Relaxed structures: CdHg3STe3

In CdHg3STe3, one Cd atom in 4 was replaced by Zn, Ag or In. All runs used one cell of 32 atoms, in which the atoms and the lattice relaxed.

CdHg3STe3 (Amm2), relaxed in r2SCAN+rVV10:
{"group": "Amm2", "cell": {"a": 4.496, "b": 9.013, "c": 12.725}, "sites": [["Cd", "2a", 0, 0, 0.4819], ["Hg", "2a", 0, 0, 0.0034], ["Hg", "4e", 0.5, 0.234, 0.257], ["S", "2b", 0.5, 0, 0.3767], ["Te", "2b", 0.5, 0, 0.8742], ["Te", "4d", 0, 0.2446, 0.6249]]}

CdHg3STe3 (Amm2), relaxed in PBEsol0:
{"group": "Amm2", "cell": {"a": 4.473, "b": 8.908, "c": 12.61}, "sites": [["Cd", "2a", 0, 0, 0.4823], ["Hg", "2a", 0, 0, 0.0031], ["Hg", "4e", 0.5, 0.2357, 0.2565], ["S", "2b", 0.5, 0, 0.3754], ["Te", "2b", 0.5, 0, 0.8754], ["Te", "4d", 0, 0.2449, 0.6255]]}

Zn substituting for Cd in CdHg3STe3 (Amm2), 1 in 4, relaxed in r2SCAN:
{"group": "Imm2", "cell": {"a": 9.045, "b": 17.978, "c": 12.764}, "sites": [["Cd", "2b", 0, 0.5, 0.5213], ["Cd", "4d", 0, 0.2495, 0.5156], ["Hg", "2a", 0, 0, 0.9963], ["Hg", "2b", 0, 0.5, 0.9941], ["Hg", "4d", 0, 0.2488, 0.9973], ["Hg", "8e", 0.2311, 0.1223, 0.7384], ["Hg", "8e", 0.2359, 0.3762, 0.7473], ["S", "4d", 0, 0.117, 0.6143], ["S", "4d", 0, 0.3745, 0.6271], ["Te", "4c", 0.2344, 0, 0.3834], ["Te", "4c", 0.2439, 0.5, 0.3761], ["Te", "4d", 0, 0.1242, 0.1277], ["Te", "4d", 0, 0.3749, 0.1247], ["Te", "8e", 0.2464, 0.2524, 0.3737], ["Zn", "2a", 0, 0, 0.5182]]}

Zn substituting for Cd in CdHg3STe3 (Amm2), 1 in 4, relaxed in PBEsol:
{"group": "Imm2", "cell": {"a": 8.959, "b": 17.817, "c": 12.642}, "sites": [["Cd", "2b", 0, 0.5, 0.5209], ["Cd", "4d", 0, 0.2496, 0.5158], ["Hg", "2a", 0, 0, 0.9962], ["Hg", "2b", 0, 0.5, 0.9944], ["Hg", "4d", 0, 0.2487, 0.9971], ["Hg", "8e", 0.2309, 0.1225, 0.7383], ["Hg", "8e", 0.2355, 0.3761, 0.747], ["S", "4d", 0, 0.1175, 0.6151], ["S", "4d", 0, 0.3746, 0.6275], ["Te", "4c", 0.2343, 0, 0.3832], ["Te", "4c", 0.2435, 0.5, 0.376], ["Te", "4d", 0, 0.1242, 0.1278], ["Te", "4d", 0, 0.3748, 0.1247], ["Te", "8e", 0.2459, 0.2524, 0.3737], ["Zn", "2a", 0, 0, 0.5181]]}

Zn substituting for Cd in CdHg3STe3 (Amm2), 1 in 4, relaxed in r2SCAN+rVV10:
{"group": "Imm2", "cell": {"a": 8.987, "b": 17.86, "c": 12.674}, "sites": [["Cd", "2b", 0, 0.5, 0.522], ["Cd", "4d", 0, 0.2495, 0.5165], ["Hg", "2a", 0, 0, 0.9955], ["Hg", "2b", 0, 0.5, 0.994], ["Hg", "4d", 0, 0.2488, 0.9969], ["Hg", "8e", 0.2304, 0.1224, 0.738], ["Hg", "8e", 0.2358, 0.3762, 0.7473], ["S", "4d", 0, 0.117, 0.614], ["S", "4d", 0, 0.3744, 0.6274], ["Te", "4c", 0.234, 0, 0.3836], ["Te", "4c", 0.243, 0.5, 0.376], ["Te", "4d", 0, 0.1241, 0.1277], ["Te", "4d", 0, 0.3748, 0.1249], ["Te", "8e", 0.2457, 0.2526, 0.3737], ["Zn", "2a", 0, 0, 0.5179]]}

Zn substituting for Cd in CdHg3STe3 (Amm2), 1 in 4, relaxed in PBEsol0:
{"group": "Imm2", "cell": {"a": 8.882, "b": 17.801, "c": 12.553}, "sites": [["Cd", "2b", 0, 0.5, 0.5212], ["Cd", "4d", 0, 0.2497, 0.5165], ["Hg", "2a", 0, 0, 0.996], ["Hg", "2b", 0, 0.5, 0.9936], ["Hg", "4d", 0, 0.2489, 0.9968], ["Hg", "8e", 0.2332, 0.1226, 0.7392], ["Hg", "8e", 0.2375, 0.376, 0.7474], ["S", "4d", 0, 0.118, 0.6169], ["S", "4d", 0, 0.3747, 0.6284], ["Te", "4c", 0.2341, 0, 0.3822], ["Te", "4c", 0.2433, 0.5, 0.3754], ["Te", "4d", 0, 0.1243, 0.1261], ["Te", "4d", 0, 0.3749, 0.123], ["Te", "8e", 0.2454, 0.2522, 0.3733], ["Zn", "2a", 0, 0, 0.5188]]}

Zn substituting for Cd in CdHg3STe3 (Amm2), 1 in 4, relaxed in HSE06:
{"group": "Imm2", "cell": {"a": 9.005, "b": 18.069, "c": 12.731}, "sites": [["Cd", "2b", 0, 0.5, 0.5215], ["Cd", "4d", 0, 0.2497, 0.5161], ["Hg", "2a", 0, 0, 0.996], ["Hg", "2b", 0, 0.5, 0.9928], ["Hg", "4d", 0, 0.2488, 0.9967], ["Hg", "8e", 0.2345, 0.1224, 0.7394], ["Hg", "8e", 0.2382, 0.3759, 0.7476], ["S", "4d", 0, 0.1179, 0.6174], ["S", "4d", 0, 0.3747, 0.6286], ["Te", "4c", 0.2342, 0, 0.3821], ["Te", "4c", 0.2435, 0.5, 0.3756], ["Te", "4d", 0, 0.1243, 0.1257], ["Te", "4d", 0, 0.375, 0.1223], ["Te", "8e", 0.2457, 0.2522, 0.3733], ["Zn", "2a", 0, 0, 0.5196]]}

Ag substituting for Cd in CdHg3STe3 (Amm2), 1 in 4, relaxed in r2SCAN:
{"group": "Imm2", "cell": {"a": 9.039, "b": 17.96, "c": 12.824}, "sites": [["Ag", "2a", 0, 0, 0.5263], ["Cd", "2b", 0, 0.5, 0.5145], ["Cd", "4d", 0, 0.2499, 0.5194], ["Hg", "2a", 0, 0, 0.998], ["Hg", "2b", 0, 0.5, 0.9875], ["Hg", "4d", 0, 0.2524, 0.9962], ["Hg", "8e", 0.2292, 0.1266, 0.7414], ["Hg", "8e", 0.2315, 0.3791, 0.7439], ["S", "4d", 0, 0.1268, 0.6235], ["S", "4d", 0, 0.376, 0.6224], ["Te", "4c", 0.2359, 0, 0.379], ["Te", "4c", 0.2467, 0.5, 0.3734], ["Te", "4d", 0, 0.1262, 0.126], ["Te", "4d", 0, 0.3772, 0.1266], ["Te", "8e", 0.2442, 0.2488, 0.3749]]}

Ag substituting for Cd in CdHg3STe3 (Amm2), 1 in 4, relaxed in PBEsol:
{"group": "Imm2", "cell": {"a": 8.957, "b": 17.777, "c": 12.69}, "sites": [["Ag", "2a", 0, 0, 0.5246], ["Cd", "2b", 0, 0.5, 0.5151], ["Cd", "4d", 0, 0.2493, 0.5195], ["Hg", "2a", 0, 0, 0.9979], ["Hg", "2b", 0, 0.5, 0.9877], ["Hg", "4d", 0, 0.252, 0.9962], ["Hg", "8e", 0.2291, 0.1264, 0.7409], ["Hg", "8e", 0.2313, 0.3789, 0.7439], ["S", "4d", 0, 0.125, 0.6225], ["S", "4d", 0, 0.3757, 0.6231], ["Te", "4c", 0.2346, 0, 0.3797], ["Te", "4c", 0.2461, 0.5, 0.3736], ["Te", "4d", 0, 0.1261, 0.1266], ["Te", "4d", 0, 0.3772, 0.1266], ["Te", "8e", 0.2438, 0.249, 0.3749]]}

Ag substituting for Cd in CdHg3STe3 (Amm2), 1 in 4, relaxed in r2SCAN+rVV10:
{"group": "Imm2", "cell": {"a": 8.978, "b": 17.85, "c": 12.726}, "sites": [["Ag", "2a", 0, 0, 0.5288], ["Cd", "2b", 0, 0.5, 0.5145], ["Cd", "4d", 0, 0.25, 0.5197], ["Hg", "2a", 0, 0, 0.9984], ["Hg", "2b", 0, 0.5, 0.9856], ["Hg", "4d", 0, 0.2528, 0.9959], ["Hg", "8e", 0.2295, 0.1267, 0.7414], ["Hg", "8e", 0.2313, 0.3794, 0.7438], ["S", "4d", 0, 0.1268, 0.6234], ["S", "4d", 0, 0.3761, 0.6224], ["Te", "4c", 0.2335, 0, 0.3795], ["Te", "4c", 0.2465, 0.5, 0.3734], ["Te", "4d", 0, 0.1266, 0.126], ["Te", "4d", 0, 0.3777, 0.1264], ["Te", "8e", 0.2435, 0.2486, 0.3747]]}

Ag substituting for Cd in CdHg3STe3 (Amm2), 1 in 4, relaxed in HSE06:
{"group": "Imm2", "cell": {"a": 9.007, "b": 18.006, "c": 12.836}, "sites": [["Ag", "2a", 0, 0, 0.4786], ["Cd", "2b", 0, 0.5, 0.485], ["Cd", "4d", 0, 0.2498, 0.4804], ["Hg", "2a", 0, 0, 0.0022], ["Hg", "2b", 0, 0.5, 0.0077], ["Hg", "4d", 0, 0.252, 0.0035], ["Hg", "8e", 0.2291, 0.1265, 0.2579], ["Hg", "8e", 0.2325, 0.3782, 0.2558], ["S", "4d", 0, 0.1273, 0.3755], ["S", "4d", 0, 0.3759, 0.3768], ["Te", "4c", 0.2396, 0, 0.6231], ["Te", "4c", 0.2466, 0.5, 0.6272], ["Te", "4d", 0, 0.1259, 0.8749], ["Te", "4d", 0, 0.3764, 0.8734], ["Te", "8e", 0.2444, 0.2489, 0.6255]]}

In substituting for Cd in CdHg3STe3 (Amm2), 1 in 4, relaxed in r2SCAN:
{"group": "Imm2", "cell": {"a": 9.082, "b": 18.203, "c": 12.846}, "sites": [["Cd", "2b", 0, 0.5, 0.5193], ["Cd", "4d", 0, 0.2509, 0.5183], ["Hg", "2a", 0, 0, 0.9954], ["Hg", "2b", 0, 0.5, 0.0021], ["Hg", "4d", 0, 0.2471, 0.9962], ["Hg", "8e", 0.2334, 0.373, 0.7422], ["Hg", "8e", 0.2377, 0.1246, 0.7445], ["In", "2a", 0, 0, 0.5176], ["S", "4d", 0, 0.1242, 0.6226], ["S", "4d", 0, 0.3754, 0.6228], ["Te", "4c", 0.2439, 0.5, 0.3751], ["Te", "4c", 0.2467, 0, 0.3743], ["Te", "4d", 0, 0.1238, 0.1262], ["Te", "4d", 0, 0.3732, 0.1239], ["Te", "8e", 0.2446, 0.2502, 0.375]]}

In substituting for Cd in CdHg3STe3 (Amm2), 1 in 4, relaxed in PBEsol:
{"group": "Imm2", "cell": {"a": 8.994, "b": 18.034, "c": 12.721}, "sites": [["Cd", "2b", 0, 0.5, 0.5191], ["Cd", "4d", 0, 0.2517, 0.5181], ["Hg", "2a", 0, 0, 0.9951], ["Hg", "2b", 0, 0.5, 0.002], ["Hg", "4d", 0, 0.2481, 0.9962], ["Hg", "8e", 0.2341, 0.3731, 0.742], ["Hg", "8e", 0.2364, 0.1248, 0.7443], ["In", "2a", 0, 0, 0.5178], ["S", "4d", 0, 0.1257, 0.6239], ["S", "4d", 0, 0.3756, 0.6235], ["Te", "4c", 0.2435, 0.5, 0.3749], ["Te", "4c", 0.2478, 0, 0.3734], ["Te", "4d", 0, 0.124, 0.1255], ["Te", "4d", 0, 0.3734, 0.1248], ["Te", "8e", 0.2442, 0.2501, 0.375]]}

In substituting for Cd in CdHg3STe3 (Amm2), 1 in 4, relaxed in r2SCAN+rVV10:
{"group": "Imm2", "cell": {"a": 9.025, "b": 18.078, "c": 12.756}, "sites": [["Cd", "2b", 0, 0.5, 0.48], ["Cd", "4d", 0, 0.251, 0.481], ["Hg", "2a", 0, 0, 0.0057], ["Hg", "2b", 0, 0.5, 0.9976], ["Hg", "4d", 0, 0.2469, 0.0043], ["Hg", "8e", 0.2336, 0.3729, 0.2579], ["Hg", "8e", 0.2372, 0.1246, 0.2559], ["In", "2a", 0, 0, 0.4825], ["S", "4d", 0, 0.1243, 0.3772], ["S", "4d", 0, 0.3754, 0.3769], ["Te", "4c", 0.2429, 0.5, 0.625], ["Te", "4c", 0.2467, 0, 0.6256], ["Te", "4d", 0, 0.1235, 0.8738], ["Te", "4d", 0, 0.3729, 0.876], ["Te", "8e", 0.2438, 0.2503, 0.6248]]}

In substituting for Cd in CdHg3STe3 (Amm2), 1 in 4, relaxed in HSE06:
{"group": "Imm2", "cell": {"a": 9.069, "b": 18.185, "c": 12.862}, "sites": [["Cd", "2b", 0, 0.5, 0.5177], ["Cd", "4d", 0, 0.2513, 0.5176], ["Hg", "2a", 0, 0, 0.9956], ["Hg", "2b", 0, 0.5, 0.0016], ["Hg", "4d", 0, 0.2485, 0.9963], ["Hg", "8e", 0.2347, 0.3739, 0.7417], ["Hg", "8e", 0.2377, 0.1254, 0.7453], ["In", "2a", 0, 0, 0.5185], ["S", "4d", 0, 0.1257, 0.6251], ["S", "4d", 0, 0.3756, 0.6234], ["Te", "4c", 0.245, 0.5, 0.3743], ["Te", "4c", 0.2483, 0, 0.3737], ["Te", "4d", 0, 0.1243, 0.1249], ["Te", "4d", 0, 0.3738, 0.1246], ["Te", "8e", 0.2453, 0.2494, 0.3747]]}
